Tetragonal Ti2N2O from first principles

This crystal was modelled from Ge2N2O (Imm2) by replacing Ge by Si, then replacing Si by Ti.

Method
PBE: plane-wave DFT (our DFT code), gave the structure
HSE06: hybrid DFT (VASP), at the PBE geometry
MACE-MPA-0: machine-learned potential, relaxed for itself
r2SCAN: meta-GGA DFT (VASP), relaxed for itself

Computing times, on virtual CPUs of a shared Intel Xeon (Granite Rapids) server
Method | k-points | One run
PBE (our DFT code) | 8×8×8 | 52 s on 1 CPU
r2SCAN (VASP) | 8×8×8 | not given
HSE06 (VASP) | 4×4×4 | not given
MACE-MPA-0 | n/a | under 1 s on 1 CPU
One run is the wall time to compute the 5-atom cell from scratch, at fixed geometry with those k-points, plus any analysis of its bands, orbitals and charges, which differs between methods.

The cell's proportions changed by 63% as it relaxed.

Structure
The crystal is tetragonal (I4/mmm). Its primitive cell in JSON:
{"lattice_angstrom": [[3.785, 0.0, 0.0], [0.0, 0.0, 3.7856], [1.8925, -4.9877, 1.8928]], "species": ["N", "N", "O", "Ti", "Ti"], "fractional": [[0.25, 0.4499, 0.4999], [0.75, 0.9499, 0.5001], [0.5, 0.1999, 0.0], [0.6821, 0.382, 0.6358], [0.3179, 0.0178, 0.3642]]}

Ti has 4 N at 2.01 and 1 O at 1.82 Å.

Properties
Property | PBE | HSE06 | MACE-MPA-0 | r2SCAN
Band gap (eV) | 0.64 | 1.68 | n/a | 1.01
Formation energy (eV/atom) | −1.945 | n/a | −2.057 | −2.213
Volume per atom (Å³) | 14.29 | n/a | 14.48 | 14.15
Bulk modulus (GPa) | 169 | n/a | 148 | 182
Shear modulus (GPa) | 44 | n/a | 38 | 46
Debye temperature from elasticity (K) | 512 | n/a | 477 | 523
Highest TO phonon at Γ (cm⁻¹) | 744 | n/a | 698 | 782

In PBE the gap is indirect; the valence edge is mainly N p; the conduction edge is mainly Ti d.

Stability
At 0 K, PBE finds no imaginary vibration at the zone centre.